Relaxed structures: HfTiGe2

The amount of Zr in HfTiGe2 was varied, by putting it in place of one Hf atom in cells of 32 and 16 atoms. In each cell the atoms and the lattice relaxed.

Zr substituting for Hf in HfTiGe2 (Pmma), 12.5% Zr, relaxed in PBEsol (Quantum ESPRESSO):
{"group": "Fmm2", "cell": {"a": 15.118, "b": 15.188, "c": 9.436}, "sites": [["Ge", "8d", 0.1251, 0, 0.3492], ["Ge", "8d", 0.1251, 0, 0.8487], ["Ge", "16e", 0.1249, 0.1251, 0.5988], ["Ge", "16e", 0.1252, 0.25, 0.35], ["Ge", "16e", 0.1254, 0.1253, 0.1009], ["Hf", "4a", 0, 0, 0.5887], ["Hf", "8b", 0.25, 0.25, 0.1106], ["Hf", "8c", 0, 0.2497, 0.089], ["Hf", "8d", 0.2499, 0, 0.6102], ["Ti", "8c", 0, 0.1252, 0.3397], ["Ti", "8c", 0, 0.1253, 0.8383], ["Ti", "16e", 0.2498, 0.125, 0.8602], ["Zr", "4a", 0, 0, 0.0881]]}

Zr substituting for Hf in HfTiGe2 (Pmma), 25% Zr, relaxed in PBEsol (Quantum ESPRESSO):
16
Lattice="-3.7989 0 -4.716 3.7989 0 -4.716 0 -7.5679 0" pbc="T T T"
Ti -0.001 0 -9.299
Ti -0.002 -3.784 -9.086
Hf -1.899 0 -6.942
Hf 1.899 0 -6.943
Ge -0.006 -5.681 -6.839
Ge -0.006 -1.887 -6.839
Hf -1.899 -3.784 -6.724
Zr 1.899 -3.784 -6.723
Ti 0.001 0 -4.583
Ge -1.899 -5.679 -4.478
Ge 1.899 -5.681 -4.472
Ge -1.899 -1.889 -4.478
Ge 1.899 -1.887 -4.472
Ti 0.002 -3.784 -4.37
Ge 0.006 -5.681 -2.123
Ge 0.006 -1.887 -2.123

Zr substituting for Hf in HfTiGe2 (Pmma), 25% Zr, relaxed in PBE (CP2K):
16
Lattice="-3.8401 0 -4.8605 3.8401 0 -4.8605 0 -7.6667 0" pbc="T T T"
Ti 0.001 0 -9.557
Ti -0.001 -3.833 -9.391
Hf -1.92 0 -7.134
Hf 1.92 0 -7.132
Ge -0.007 -5.754 -7.047
Hf -1.92 -3.833 -6.953
Zr 1.92 -3.833 -6.952
Ge -0.007 -1.912 -7.047
Ti -0.001 0 -4.697
Ge -1.92 -5.752 -4.611
Ge 1.92 -5.755 -4.615
Ge -1.92 -1.914 -4.611
Ge 1.92 -1.912 -4.615
Ti 0.001 -3.833 -4.53
Ge 0.007 -5.754 -2.186
Ge 0.007 -1.912 -2.186
